Computed properties of ScZrP2 (I41/amd)

ScZrP2 was modelled from ScHfP2 (I41/amd) by replacing Hf by Zr.

Method
We optimised the atoms and lattice with plane-wave r2SCAN in our DFT code, keeping the symmetry. For comparison we relaxed it with PBEsol (our DFT code) and the machine-learned potential PET-OMAD-S.

Computing times, on virtual CPUs of a shared AMD EPYC server
Method | k-points | One run
r2SCAN (our DFT code) | 10×10×10 | 70 s on 1 CPU
PBEsol (our DFT code) | 10×10×10 | 51 s on 1 CPU
MVS (VASP) | 10×10×10 | not given
r2SCAN+SOC (our DFT code) | 10×10×10 | 78 s on 2 CPUs
HSE06 (our DFT code) | 8×8×8 | 58 s on 8 CPUs
PET-OMAD-S | n/a | under 1 s on 1 CPU
One run is the wall time to compute the 8-atom cell from scratch, at fixed geometry with those k-points, plus any analysis of its bands, orbitals and charges, which differs between methods.

The formation energy's elemental references include orthorhombic P. The resistivity is only the part that phonons cause in a perfect, ordered crystal, by the Boltzmann equation with harmonic phonons and no thermal expansion. In tests, half of 74 compounds measured 1.1 to 2 times r2SCAN's value, or 1.2 to 2.1 times PBEsol's, in part from their defects. A quarter measured more, carbides often several times as much, and a few about a third less than was computed. The mean over directions is the inverse of the mean conductivity, and is near a polycrystal's value.

Structure
The crystal is tetragonal (I41/amd). Its primitive cell in extended XYZ format, in Å:
8
Lattice="-2.6443 2.6443 5.3092 2.6443 -2.6443 5.3092 2.6443 2.6443 -5.3092" pbc="T T T"
P 0 0 7.952
P 2.644 0 0.011
P 2.644 0 5.298
P 0 0 2.666
Sc 2.644 0 2.655
Sc 0 0 5.309
Zr 0 0 0
Zr 0 2.644 2.655

Properties
Formation energy (eV/atom): r2SCAN gives −1.646, PBEsol gives −1.532, PET-OMAD-S gives −1.531
Volume per atom (Å³): r2SCAN gives 18.56, PBEsol gives 17.92, PET-OMAD-S gives 17.89
Resistivity from phonons at 300 K (mean over directions), in μΩ cm: r2SCAN gives 22.5, PBEsol gives 20.3
Bulk modulus (GPa): PBEsol gives 127, PET-OMAD-S gives 121

It has no band gap in r2SCAN, and the states at the Fermi level are mainly Zr d and Sc d. It has none in HSE06 either.

Stability
At 0 K, r2SCAN finds no imaginary vibration in a supercell of 64 atoms.